Crystal record: Nb4Ti2Mo3 (P-3m1)

Nb4Ti2Mo3 was derived from Nb4W2Mo3 (P-3m1) by replacing W by Ti.

We optimised the atoms and lattice with plane-wave r2SCAN in our DFT code, keeping the symmetry. For comparison we relaxed it with PBEsol (our DFT code).

Computing times, on virtual CPUs of a shared AMD EPYC server
Method | k-points | One run
r2SCAN (our DFT code) | 8×8×4 | 51 s on 1 CPU
PBEsol (our DFT code) | 8×8×4 | 29 s on 1 CPU
TPSS (Quantum ESPRESSO) | 8×8×4 | not given
HSE06 (our DFT code) | 8×8×4 | 85 s on 6 CPUs
One run is the wall time to compute the 9-atom cell from scratch, at fixed geometry with those k-points, plus any analysis of its bands, orbitals and charges, which differs between methods.

The resistivity is only the part that phonons cause in a perfect, ordered crystal, by the Boltzmann equation with harmonic phonons and no thermal expansion. In tests, half of 74 compounds measured 1.1 to 2 times r2SCAN's value, or 1.2 to 2.1 times PBEsol's, in part from their defects. A quarter measured more, carbides often several times as much, and a few about a third less than was computed. With a mean free path under about 3 nm a real metal's resistivity begins to saturate. That is left out, and may be why PBEsol puts titanium's and vanadium's about 25% high. Vanadium's is 60% high in r2SCAN, which makes its coupling too strong. The mean over directions is the inverse of the mean conductivity, and is near a polycrystal's value.

Method | Formation energy (eV/atom) | Volume per atom (Å³) | Resistivity from phonons at 300 K (mean over directions), in μΩ cm | Bulk modulus (GPa)
r2SCAN | −0.050 | 16.75 | 41.9 | n/a
PBEsol | −0.060 | 16.31 | 33.4 | 195

It has no band gap in r2SCAN, and the states at the Fermi level are mainly Nb d and Ti d. It has none in HSE06 either.

At 0 K, r2SCAN finds no imaginary vibration in a supercell of 162 atoms.

The crystal is trigonal (P-3m1). Its primitive cell in POSCAR format:
Nb4Ti2Mo3
1.0
4.591 0 0
-2.2955 3.9759 0
0 0 8.2595
Nb Mo Ti
4 3 2
Direct
0 0 0.334
0 0 0.666
0.3333 0.6667 0.1087
0.6667 0.3333 0.8913
0 0 0
0.3333 0.6667 0.441
0.6667 0.3333 0.559
0.3333 0.6667 0.7664
0.6667 0.3333 0.2336